Relaxed structures: Na4GaI5

Films of Na4GaI5 with (100) faces were cut to different thicknesses. Each has the bulk's composition, and bare surfaces. Indices refer to the conventional cell of the ordered crystal (C2/m). On the cubic axes of the simpler crystal in which Na and Ga aren't told apart, (100) is of the type {211}. The in-plane lattice was held at the bulk's, and all atoms relaxed.

Na4GaI5 (C2/m), relaxed in LDA (CP2K):
{"group": "C2/m", "cell": {"a": 14.809, "b": 4.467, "c": 10.945, "beta": 119.49}, "sites": [["Ga", "2a", 0, 0, 0], ["I", "2c", 0, 0, 0.5], ["I", "4i", 0.1019, 0.5, 0.8976], ["I", "4i", 0.2011, 0, 0.3032], ["Na", "4i", 0.0992, 0.5, 0.3996], ["Na", "4i", 0.2026, 0, 0.7998]]}

The (100) surface of Na4GaI5 (C2/m), 6.6 Å film, relaxed in HSE06 (our DFT code):
10
Lattice="11.3237 0 0 0 4.6126 0 0 0 18.2718" pbc="T T F"
I 5.829 2.306 6.639
Na 0.135 2.306 6.899
I 1.901 0 7.37
Na 7.096 0 8.032
Ga 3.774 2.306 9.136
I 9.436 2.306 9.136
Na 0.452 0 10.239
I 5.648 0 10.902
Na 7.414 2.306 11.373
I 1.72 2.306 11.632

The (100) surface of Na4GaI5 (C2/m), 6.6 Å film, relaxed in PBEsol (our DFT code):
10
Lattice="11.124 0 0 0 4.538 0 0 0 18.2718" pbc="T T F"
I 5.679 2.269 6.645
Na 0.189 2.269 6.93
I 1.983 0 7.43
Na 6.962 0 8.047
Ga 3.708 2.269 9.136
I 9.27 2.269 9.136
Na 0.454 0 10.225
I 5.433 0 10.842
Na 7.226 2.269 11.342
I 1.737 2.269 11.627

The (100) surface of Na4GaI5 (C2/m), 6.6 Å film, relaxed in r2SCAN (our DFT code):
10
Lattice="11.2711 0 0 0 4.5893 0 0 0 18.2718" pbc="T T F"
I 5.788 2.295 6.635
Na 0.125 2.295 6.874
I 1.905 0 7.378
Na 7.067 0 8.05
Ga 3.757 2.295 9.136
I 9.392 2.295 9.136
Na 0.447 0 10.222
I 5.609 0 10.893
Na 7.388 2.295 11.398
I 1.726 2.295 11.637

The (100) surface of Na4GaI5 (C2/m), 6.6 Å film, relaxed in LDA (CP2K):
10
Lattice="10.9427 0 0 0 4.4684 0 0 0 18.2718" pbc="T T F"
I 5.59 2.234 6.68
Na 0.164 2.234 6.894
I 1.938 0 7.443
Na 6.87 0 8.077
Ga 3.647 2.234 9.136
I 9.119 2.234 9.136
Na 0.425 0 10.195
I 5.357 0 10.828
Na 7.131 2.234 11.378
I 1.705 2.234 11.592

The (100) surface of Na4GaI5 (C2/m), 19.7 Å film, relaxed in HSE06 (our DFT code):
30
Lattice="11.3237 0 0 0 4.6126 0 0 0 31.3797" pbc="T T F"
I 5.969 2.306 6.39
Na 0.171 2.306 6.843
I 1.875 0 7.437
Na 7.343 0 7.845
Ga 4.064 2.306 8.717
I 9.437 2.306 9.002
Na 0.12 0 10.355
I 5.71 0 10.48
I 1.848 2.306 11.7
Na 7.554 2.306 11.798
Na 3.696 0 13.012
I 9.472 0 12.969
Na 0.031 2.306 14.339
I 5.578 2.306 14.353
I 1.887 0 15.69
Ga 7.549 0 15.69
Na 3.743 2.306 17.04
I 9.52 2.306 17.027
Na 0.078 0 18.368
I 5.625 0 18.411
Na 7.544 2.306 19.581
I 1.926 2.306 19.68
I 9.387 0 20.9
Na 3.654 0 21.024
I 5.661 2.306 22.377
Ga 11.033 2.306 22.663
Na 7.754 0 23.535
I 1.899 0 23.942
Na 3.603 2.306 24.536
I 9.129 2.306 24.99

The (100) surface of Na4GaI5 (C2/m), 19.7 Å film, relaxed in PBEsol (our DFT code):
30
Lattice="11.124 0 0 0 4.538 0 0 0 31.3797" pbc="T T F"
I 5.7 2.269 6.521
Na 0.203 2.269 6.977
I 1.914 0 7.658
Na 7.135 0 7.91
Ga 3.934 2.269 8.928
I 9.218 2.269 9.07
Na 0.078 0 10.423
I 5.575 0 10.564
I 1.818 2.269 11.745
Na 7.411 2.269 11.842
I 9.288 0 13.022
Na 3.634 0 13.066
Na 0.021 2.269 14.355
I 5.508 2.269 14.395
I 1.854 0 15.69
Ga 7.416 0 15.69
Na 3.687 2.269 17.025
I 9.324 2.269 16.985
Na 0.074 0 18.313
I 5.543 0 18.358
Na 7.421 2.269 19.537
I 1.889 2.269 19.635
I 9.256 0 20.816
Na 3.629 0 20.957
I 5.613 2.269 22.309
Ga 10.898 2.269 22.452
Na 7.697 0 23.469
I 1.793 0 23.722
Na 3.504 2.269 24.403
I 9.131 2.269 24.859

The (100) surface of Na4GaI5 (C2/m), 19.7 Å film, relaxed in r2SCAN (our DFT code):
30
Lattice="11.2711 0 0 0 4.5893 0 0 0 31.3797" pbc="T T F"
I 5.898 2.295 6.418
Na 0.161 2.295 6.852
I 1.875 0 7.475
Na 7.306 0 7.877
Ga 4.045 2.295 8.752
I 9.383 2.295 9.027
Na 0.125 0 10.364
I 5.681 0 10.5
I 1.84 2.295 11.717
Na 7.522 2.295 11.813
Na 3.677 0 13.021
I 9.43 0 12.98
Na 0.026 2.295 14.349
I 5.556 2.295 14.357
I 1.878 0 15.69
Ga 7.514 0 15.69
Na 3.73 2.295 17.031
I 9.471 2.295 17.023
Na 0.08 0 18.358
I 5.597 0 18.4
Na 7.505 2.295 19.567
I 1.917 2.295 19.663
I 9.346 0 20.88
Na 3.632 0 21.015
I 5.644 2.295 22.353
Ga 10.983 2.295 22.627
Na 7.722 0 23.503
I 1.882 0 23.905
Na 3.595 2.295 24.528
I 9.129 2.295 24.962
